Crystal record: Mn2Ga2Se5 (P-3m1)

The starting structure is a calculated one, made by putting other elements into a structure from the Materials Project or the Crystallography Open Database and relaxing it with the learned potential PET-OMat.

Structure relaxed by rVV10 in the program VASP. Relaxed separately: r2SCAN+rVV10 (our DFT code).

Computing times, on virtual CPUs of a shared AMD EPYC server
Method | k-points | One run
rVV10 (VASP) | 9×9×2 | not given
r2SCAN+rVV10 (our DFT code) | 9×9×2 | 53 s on 1 CPU
HSE06 (our DFT code) | 9×9×2 | 64 s on 12 CPUs
HSEsol (our DFT code) | 5×5×1 | 59 s on 2 CPUs
PBEsol+DMFT (w2dynamics) | 10×10×2 | not given
One run is the wall time to compute the 9-atom cell from scratch, at fixed geometry with those k-points, plus any analysis of its bands, orbitals and charges, which differs between methods. DMFT's k-points and times are for primitive cells, which can have fewer atoms, and one run covers its bands and all the iterations of its loop.

The formation energy's elemental references include antiferromagnetic fcc Mn. The anisotropy is the energy with the spins across an axis, as a mean over such directions, less that with them along it. Here that axis is the crystal's main axis of symmetry. It is the spin-orbit part alone, with no dipolar or shape energy, for a perfectly ordered crystal at 0 K, from the magnetic force theorem on a finer k-mesh than the one listed (in the first method, 19×19×4). In tests on 17 metals, PBEsol gave the measured sign for 16, but came within a factor of two for only 10. A semiconductor whose gap it closes can get the wrong sign, as MnTe did. Bulk Mn2Ga2Se5 was computed with parallel spins. At its relaxed geometry under rVV10, the lower of two antiparallel starts ends about 60 meV per magnetic atom lower, so the moment, gap and stability given are not the ground state's. The geometry comes from the rVV10 functional, which tends to make lattice constants too large, by up to about 3%.

The crystal is trigonal (P-3m1). Its primitive cell in POSCAR format:
Mn2Ga2Se5
1.0
3.9153 0 0
-1.9577 3.3908 0
0 0 16.112
Mn Ga Se
2 2 5
Direct
0.3333 0.6667 0.0982
0.6667 0.3333 0.9018
0.3333 0.6667 0.6673
0.6667 0.3333 0.3327
0 0 0
0.3333 0.6667 0.403
0.6667 0.3333 0.597
0.3333 0.6667 0.8175
0.6667 0.3333 0.1825

At 0 K, rVV10 in our DFT code finds no imaginary vibration at the zone centre.

Property | Method and value
Formation energy (eV/atom) | rVV10 gives −0.435, r2SCAN+rVV10 gives −0.790
Spin moment per atom (μB) | rVV10 gives 1.04, r2SCAN+rVV10 gives 1.11
Volume per atom (Å³) | rVV10 gives 23.77, r2SCAN+rVV10 gives 23.03
Magnetocrystalline anisotropy (positive for an easy axis), in meV/atom | rVV10 gives 0.092, r2SCAN+rVV10 gives 0.060

It has no band gap in rVV10, and the states at the Fermi level are mainly Mn d and Se p. LDA in our DFT code disagrees on the volume per atom, giving 20.65 Å³. Dynamical mean-field theory (PBEsol+DMFT in w2dynamics; U = 6 eV and J = 0.76 eV on Mn d; a static U of 3 eV on Se p) describes the paramagnet at 600 K. Such results depend on U and J, and a gap is typically 0.6 eV off. The paramagnet is an insulator, whose gap is set by a wide band with few states. It has a gap of about 0.4 eV and unscreened d moments of up to 4.5 μB.